Relaxed structures: ScAs

One point defect at a time was put into ScAs: Sc vacancy; As vacancy; Li interstitial. The perfect cell has 32 atoms. Its lattice was held, and the atoms relaxed.

A neutral Sc vacancy in ScAs (Fm-3m), 32-atom cell, relaxed in PBE (VASP):
{"group": "Im-3m", "cell": {"a": 10.977}, "sites": [["As", "8c", 0.25, 0.25, 0.25], ["As", "12d", 0, 0.25, 0.5], ["As", "12e", 0, 0, 0.2491], ["Sc", "6b", 0, 0, 0.5], ["Sc", "24h", 0, 0.2481, 0.2481]]}

A neutral As vacancy in ScAs (Fm-3m), 32-atom cell, relaxed in r2SCAN (VASP):
{"group": "Im-3m", "cell": {"a": 10.966}, "sites": [["As", "6b", 0, 0, 0.5], ["As", "24h", 0, 0.2485, 0.2485], ["Sc", "8c", 0.25, 0.25, 0.25], ["Sc", "12d", 0, 0.25, 0.5], ["Sc", "12e", 0, 0, 0.2551]]}

A neutral As vacancy in ScAs (Fm-3m), 32-atom cell, relaxed in PBE (VASP):
{"group": "Im-3m", "cell": {"a": 10.977}, "sites": [["As", "6b", 0, 0, 0.5], ["As", "24h", 0, 0.2485, 0.2485], ["Sc", "8c", 0.25, 0.25, 0.25], ["Sc", "12d", 0, 0.25, 0.5], ["Sc", "12e", 0, 0, 0.2556]]}

A neutral Li interstitial in ScAs (Fm-3m), 32-atom cell, relaxed in r2SCAN (VASP):
{"group": "I-43m", "cell": {"a": 10.966}, "sites": [["As", "8c", 0.1242, 0.1242, 0.8758], ["As", "24g", 0.1216, 0.374, 0.626], ["Li", "2a", 0, 0, 0], ["Sc", "8c", 0.1355, 0.1355, 0.1355], ["Sc", "24g", 0.1238, 0.1238, 0.6265]]}

A neutral Li interstitial in ScAs (Fm-3m), 32-atom cell, relaxed in PBE (VASP):
{"group": "I-43m", "cell": {"a": 10.977}, "sites": [["As", "8c", 0.1243, 0.1243, 0.8757], ["As", "24g", 0.1213, 0.3741, 0.6259], ["Li", "2a", 0, 0, 0], ["Sc", "8c", 0.1356, 0.1356, 0.1356], ["Sc", "24g", 0.1239, 0.1239, 0.6266]]}
